Relaxed structures: Pb4GeS4Se

In Pb4GeS4Se, every Ge atom was replaced by Zn or Cd. Each began in the structure of Pb4GeS4Se, and the atoms and the lattice relaxed within its symmetry.

Pb4GeS4Se (R3m), relaxed in HSE06 (VASP):
{"group": "R3m", "cell": {"a": 4.152, "c": 51.897}, "sites": [["Ge", "3a", 0, 0, 0.0002], ["Pb", "3a", 0, 0, 0.1984], ["Pb", "3a", 0, 0, 0.3954], ["Pb", "3a", 0, 0, 0.5998], ["Pb", "3a", 0, 0, 0.7969], ["S", "3a", 0, 0, 0.0999], ["S", "3a", 0, 0, 0.5014], ["S", "3a", 0, 0, 0.6984], ["S", "3a", 0, 0, 0.9028], ["Se", "3a", 0, 0, 0.3069]]}

Pb4CdS4Se (R3m), held on the lattice of Pb4GeS4Se, relaxed in HSE06 (VASP):
{"group": "R3m", "cell": {"a": 4.152, "c": 51.902}, "sites": [["Cd", "3a", 0, 0, 0.0023], ["Pb", "3a", 0, 0, 0.2006], ["Pb", "3a", 0, 0, 0.398], ["Pb", "3a", 0, 0, 0.6017], ["Pb", "3a", 0, 0, 0.7992], ["S", "3a", 0, 0, 0.0979], ["S", "3a", 0, 0, 0.4992], ["S", "3a", 0, 0, 0.6962], ["S", "3a", 0, 0, 0.9004], ["Se", "3a", 0, 0, 0.3045]]}

Pb4CdS4Se (R3m), held on the lattice of Pb4GeS4Se, relaxed in PBEsol (VASP):
{"group": "R3m", "cell": {"a": 4.117, "c": 50.761}, "sites": [["Cd", "3a", 0, 0, 0.9979], ["Pb", "3a", 0, 0, 0.201], ["Pb", "3a", 0, 0, 0.3985], ["Pb", "3a", 0, 0, 0.6023], ["Pb", "3a", 0, 0, 0.7997], ["S", "3a", 0, 0, 0.0993], ["S", "3a", 0, 0, 0.3038], ["S", "3a", 0, 0, 0.5006], ["S", "3a", 0, 0, 0.902], ["Se", "3a", 0, 0, 0.6949]]}

Pb4CdS4Se (R3m), held on the lattice of Pb4GeS4Se, relaxed in r2SCAN (VASP):
{"group": "R3m", "cell": {"a": 4.163, "c": 51.839}, "sites": [["Cd", "3a", 0, 0, 0.9979], ["Pb", "3a", 0, 0, 0.2009], ["Pb", "3a", 0, 0, 0.3984], ["Pb", "3a", 0, 0, 0.6022], ["Pb", "3a", 0, 0, 0.7996], ["S", "3a", 0, 0, 0.0994], ["S", "3a", 0, 0, 0.3037], ["S", "3a", 0, 0, 0.5007], ["S", "3a", 0, 0, 0.902], ["Se", "3a", 0, 0, 0.6952]]}
